Relaxed structures: Pb2HfSnO6

In Pb2HfSnO6, every Pb atom was replaced by Ge, Sr or Ba. Each began in the structure of Pb2HfSnO6, and the atoms and the lattice relaxed within its symmetry.

Ge2HfSnO6 (P4/mmm), unstable to distortion according to a learned potential, relaxed in PBEsol:
{"group": "P4/mmm", "cell": {"a": 4.049, "c": 8.023}, "sites": [["Ge", "2g", 0, 0, 0.2459], ["Hf", "1d", 0.5, 0.5, 0.5], ["O", "2e", 0, 0.5, 0.5], ["O", "2f", 0, 0.5, 0], ["O", "2h", 0.5, 0.5, 0.2473], ["Sn", "1c", 0.5, 0.5, 0]]}
